Computed properties of SrPbF4 (P4/nmm)

This crystal was built from BaPbF4 (P4/nmm; itself made from BaSnF4 by substitution) by replacing Ba by Sr.

Method
Structure relaxed by PBE+D3(BJ) in the program VASP. Also run on that structure: the hybrid HSE06@PBE (GPAW). Relaxed separately: the machine-learned potential PET-MAD-S 1.6+D3(BJ).

Computing times, on virtual CPUs of a shared server
Method | k-points | One run
PBE+D3(BJ) (VASP) | 6×6×3 | not given
r2SCAN+D3(BJ) (VASP) | 6×6×3 | not given
HSE06@PBE (GPAW) | 3×3×2 | 83 s on 4 CPUs
PET-MAD-S 1.6+D3(BJ) | n/a | under 1 s on 1 CPU
One run is the wall time to compute the 12-atom cell from scratch, at fixed geometry with those k-points, plus any analysis of its bands, orbitals and charges, which differs between methods.

A machine-learned potential finds that this structure, once disturbed, distorts and gains at least 88 meV per atom. The HSE06@PBE k-mesh misses a band edge, which was reached by a step of 0.52 eV along the PBE+D3(BJ) bands. Spin-orbit coupling is left out of the properties listed below, though the crystal holds Pb.

Structure
The crystal is tetragonal (P4/nmm). Its primitive cell in extended XYZ format, in Å:
12
Lattice="4.524 0 0 0 4.524 0 0 0 9.7509" pbc="T T T"
F 0 0 7.941
F 2.262 2.262 7.941
F 2.262 2.262 1.81
F 0 0 1.81
F 0 0 4.875
F 2.262 2.262 4.875
F 0 2.262 3.342
F 2.262 0 6.409
Sr 0 2.262 5.954
Sr 2.262 0 3.797
Pb 0 2.262 1.153
Pb 2.262 0 8.598

Stability
At 0 K, PET-MAD-S 1.6+D3(BJ) finds it unstable, with imaginary vibration at the zone centre (down to 36i cm⁻¹).

Properties
Band gap (eV): PBE+D3(BJ) gives 4.19, HSE06@PBE gives 5.38
Formation energy (eV/atom): PBE+D3(BJ) gives −3.077, PET-MAD-S 1.6+D3(BJ) gives −3.339
Volume per atom (Å³): PBE+D3(BJ) gives 16.63, PET-MAD-S 1.6+D3(BJ) gives 15.99
Harmonic-mean electron mass (m_e): PBE+D3(BJ) gives 0.639

In PBE+D3(BJ) the gap is nearly direct; the valence edge is mainly F p and Pb s; the conduction edge is mainly Pb p and F p.